Relaxed structures: BaAl2ZrO6

Hydrostatic pressure was applied to BaAl2ZrO6. The atoms and the lattice relaxed at each pressure.

BaAl2ZrO6 (P21/m), at 1.5 GPa, relaxed in PBEsol (VASP):
{"group": "P2_1/m", "cell": {"a": 5.299, "b": 9.571, "c": 5.354, "beta": 90.24}, "sites": [["Al", "2e", 0.0162, 0.75, 0.0035], ["Al", "2e", 0.4534, 0.25, 0.385], ["Ba", "2b", 0.5, 0, 0], ["O", "2e", 0.2093, 0.75, 0.7123], ["O", "2e", 0.301, 0.25, 0.087], ["O", "4f", 0.0872, 0.6005, 0.1803], ["O", "4f", 0.3345, 0.0982, 0.5169], ["Zr", "2c", 0, 0, 0.5]]}

BaAl2ZrO6 (P21/m), at 3 GPa, relaxed in PBEsol (VASP):
{"group": "P2_1/m", "cell": {"a": 5.284, "b": 9.48, "c": 5.329, "beta": 90.69}, "sites": [["Al", "2e", 0.0155, 0.75, 0.0006], ["Al", "2e", 0.4566, 0.25, 0.3913], ["Ba", "2b", 0.5, 0, 0], ["O", "2e", 0.2059, 0.75, 0.7073], ["O", "2e", 0.3021, 0.25, 0.0919], ["O", "4f", 0.0882, 0.6, 0.179], ["O", "4f", 0.3357, 0.098, 0.5244], ["Zr", "2c", 0, 0, 0.5]]}

BaAl2ZrO6 (P21/m), at 6 GPa, relaxed in PBEsol (VASP):
{"group": "P2_1/m", "cell": {"a": 5.256, "b": 9.315, "c": 5.301, "beta": 91.44}, "sites": [["Al", "2e", 0.014, 0.75, 0.9962], ["Al", "2e", 0.4624, 0.25, 0.4007], ["Ba", "2b", 0.5, 0, 0], ["O", "2e", 0.2001, 0.75, 0.7001], ["O", "2e", 0.3042, 0.25, 0.0999], ["O", "4f", 0.0895, 0.5991, 0.1774], ["O", "4f", 0.3379, 0.0977, 0.5356], ["Zr", "2c", 0, 0, 0.5]]}
